Relaxed structures: WMoO6

Hydrostatic pressure was applied to WMoO6. The atoms and the lattice relaxed at each pressure.

WMoO6 (R3m), relaxed in N12 (VASP):
{"group": "R3m", "cell": {"a": 5.383, "c": 13.293}, "sites": [["Mo", "3a", 0, 0, 0.5035], ["O", "9b", 0.0009, 0.5005, 0.2327], ["O", "9b", 0.1673, 0.3346, 0.0664], ["W", "3a", 0, 0, 0.0028]]}

WMoO6 (R3m), relaxed in revPBE0 (our DFT code):
{"group": "R3m", "cell": {"a": 5.411, "c": 13.44}, "sites": [["Mo", "3a", 0, 0, 0.4944], ["O", "9b", 0.0003, 0.5002, 0.2676], ["O", "9b", 0.1677, 0.3353, 0.1014], ["W", "3a", 0, 0, 0.9949]]}

WMoO6 (R3m), at 2 GPa, relaxed in HSE06 (our DFT code):
{"group": "R3m", "cell": {"a": 5.362, "c": 13.283}, "sites": [["Mo", "3a", 0, 0, 0.4953], ["O", "9b", 0.0005, 0.5002, 0.7677], ["O", "9b", 0.0028, 0.5014, 0.2673], ["W", "3a", 0, 0, 0.9958]]}

WMoO6 (R3m), at 2 GPa, relaxed in PBEsol (our DFT code):
{"group": "R3m", "cell": {"a": 5.374, "c": 13.242}, "sites": [["Mo", "3a", 0, 0, 0.4974], ["O", "9b", 0.0022, 0.5011, 0.767], ["O", "9b", 0.0039, 0.5019, 0.2667], ["W", "3a", 0, 0, 0.9977]]}

WMoO6 (R3m), at 2 GPa, relaxed in r2SCAN (our DFT code):
{"group": "R3m", "cell": {"a": 5.379, "c": 13.303}, "sites": [["Mo", "3a", 0, 0, 0.496], ["O", "9b", 0.002, 0.501, 0.7674], ["O", "9b", 0.0033, 0.5016, 0.2672], ["W", "3a", 0, 0, 0.9964]]}

WMoO6 (R3m), at 2 GPa, relaxed in N12 (VASP):
{"group": "R3m", "cell": {"a": 5.36, "c": 13.226}, "sites": [["Mo", "3a", 0, 0, 0.5031], ["O", "9b", 0.1668, 0.3335, 0.5662], ["O", "9b", 0.1679, 0.3358, 0.0666], ["W", "3a", 0, 0, 0.0025]]}

WMoO6 (R3m), at 2 GPa, relaxed in revPBE0 (our DFT code):
{"group": "R3m", "cell": {"a": 5.384, "c": 13.363}, "sites": [["Mo", "3a", 0, 0, 0.4948], ["O", "9b", 0.0017, 0.5008, 0.2674], ["O", "9b", 0.167, 0.3339, 0.1013], ["W", "3a", 0, 0, 0.9953]]}

WMoO6 (R3m), at 4 GPa, relaxed in HSE06 (our DFT code):
{"group": "R3m", "cell": {"a": 5.34, "c": 13.22}, "sites": [["Mo", "3a", 0, 0, 0.5044], ["O", "9b", 0.1675, 0.3349, 0.5657], ["O", "9b", 0.1686, 0.3372, 0.0662], ["W", "3a", 0, 0, 0.0039]]}

WMoO6 (R3m), at 4 GPa, relaxed in PBEsol (our DFT code):
{"group": "R3m", "cell": {"a": 5.354, "c": 13.184}, "sites": [["Mo", "3a", 0, 0, 0.4977], ["O", "9b", 0.0032, 0.5016, 0.7669], ["O", "9b", 0.0049, 0.5025, 0.2666], ["W", "3a", 0, 0, 0.998]]}

WMoO6 (R3m), at 4 GPa, relaxed in r2SCAN (our DFT code):
{"group": "R3m", "cell": {"a": 5.358, "c": 13.241}, "sites": [["Mo", "3a", 0, 0, 0.5038], ["O", "9b", 0.1682, 0.3363, 0.566], ["O", "9b", 0.1688, 0.3377, 0.0662], ["W", "3a", 0, 0, 0.0034]]}

WMoO6 (R3m), at 4 GPa, relaxed in N12 (VASP):
{"group": "R3m", "cell": {"a": 5.339, "c": 13.166}, "sites": [["Mo", "3a", 0, 0, 0.4972], ["O", "9b", 0.0012, 0.5006, 0.7671], ["O", "9b", 0.0035, 0.5017, 0.2666], ["W", "3a", 0, 0, 0.9978]]}

WMoO6 (R3m), at 4 GPa, relaxed in revPBE0 (our DFT code):
{"group": "R3m", "cell": {"a": 5.361, "c": 13.292}, "sites": [["Mo", "3a", 0, 0, 0.5049], ["O", "9b", 0.167, 0.334, 0.5655], ["O", "9b", 0.1681, 0.3363, 0.066], ["W", "3a", 0, 0, 0.0044]]}

WMoO6 (R3m), at 6 GPa, relaxed in HSE06 (our DFT code):
{"group": "R3m", "cell": {"a": 5.321, "c": 13.163}, "sites": [["Mo", "3a", 0, 0, 0.4958], ["O", "9b", 0.0026, 0.5013, 0.7676], ["O", "9b", 0.0049, 0.5025, 0.2671], ["W", "3a", 0, 0, 0.9963]]}

WMoO6 (R3m), at 6 GPa, relaxed in PBEsol (our DFT code):
{"group": "R3m", "cell": {"a": 5.335, "c": 13.131}, "sites": [["Mo", "3a", 0, 0, 0.4979], ["O", "9b", 0.0041, 0.502, 0.7669], ["O", "9b", 0.0058, 0.5029, 0.2665], ["W", "3a", 0, 0, 0.9982]]}

WMoO6 (R3m), at 6 GPa, relaxed in r2SCAN (our DFT code):
{"group": "R3m", "cell": {"a": 5.339, "c": 13.185}, "sites": [["Mo", "3a", 0, 0, 0.4965], ["O", "9b", 0.0039, 0.502, 0.7673], ["O", "9b", 0.0053, 0.5027, 0.267], ["W", "3a", 0, 0, 0.9968]]}

WMoO6 (R3m), at 6 GPa, relaxed in N12 (VASP):
{"group": "R3m", "cell": {"a": 5.319, "c": 13.112}, "sites": [["Mo", "3a", 0, 0, 0.4975], ["O", "9b", 0.0021, 0.501, 0.767], ["O", "9b", 0.0044, 0.5022, 0.2665], ["W", "3a", 0, 0, 0.998]]}

WMoO6 (R3m), at 6 GPa, relaxed in revPBE0 (our DFT code):
{"group": "R3m", "cell": {"a": 5.34, "c": 13.23}, "sites": [["Mo", "3a", 0, 0, 0.4954], ["O", "9b", 0.0018, 0.5009, 0.7678], ["O", "9b", 0.0041, 0.502, 0.2672], ["W", "3a", 0, 0, 0.9958]]}

WMoO6 (R3m), at 8 GPa, relaxed in HSE06 (our DFT code):
{"group": "R3m", "cell": {"a": 5.303, "c": 13.11}, "sites": [["Mo", "3a", 0, 0, 0.504], ["O", "9b", 0.1684, 0.3369, 0.5658], ["O", "9b", 0.1696, 0.3392, 0.0663], ["W", "3a", 0, 0, 0.0035]]}

WMoO6 (R3m), at 8 GPa, relaxed in PBEsol (our DFT code):
{"group": "R3m", "cell": {"a": 5.318, "c": 13.082}, "sites": [["Mo", "3a", 0, 0, 0.502], ["O", "9b", 0.1691, 0.3382, 0.5665], ["O", "9b", 0.17, 0.34, 0.0669], ["W", "3a", 0, 0, 0.0017]]}

WMoO6 (R3m), at 8 GPa, relaxed in r2SCAN (our DFT code):
{"group": "R3m", "cell": {"a": 5.322, "c": 13.132}, "sites": [["Mo", "3a", 0, 0, 0.5034], ["O", "9b", 0.1691, 0.3381, 0.5661], ["O", "9b", 0.1698, 0.3396, 0.0664], ["W", "3a", 0, 0, 0.003]]}

WMoO6 (R3m), at 8 GPa, relaxed in N12 (VASP):
{"group": "R3m", "cell": {"a": 5.301, "c": 13.061}, "sites": [["Mo", "3a", 0, 0, 0.4977], ["O", "9b", 0.0029, 0.5014, 0.767], ["O", "9b", 0.0053, 0.5026, 0.2665], ["W", "3a", 0, 0, 0.9982]]}

WMoO6 (R3m), at 8 GPa, relaxed in revPBE0 (our DFT code):
{"group": "R3m", "cell": {"a": 5.321, "c": 13.173}, "sites": [["Mo", "3a", 0, 0, 0.4956], ["O", "9b", 0.0028, 0.5014, 0.7677], ["O", "9b", 0.0051, 0.5026, 0.2672], ["W", "3a", 0, 0, 0.996]]}
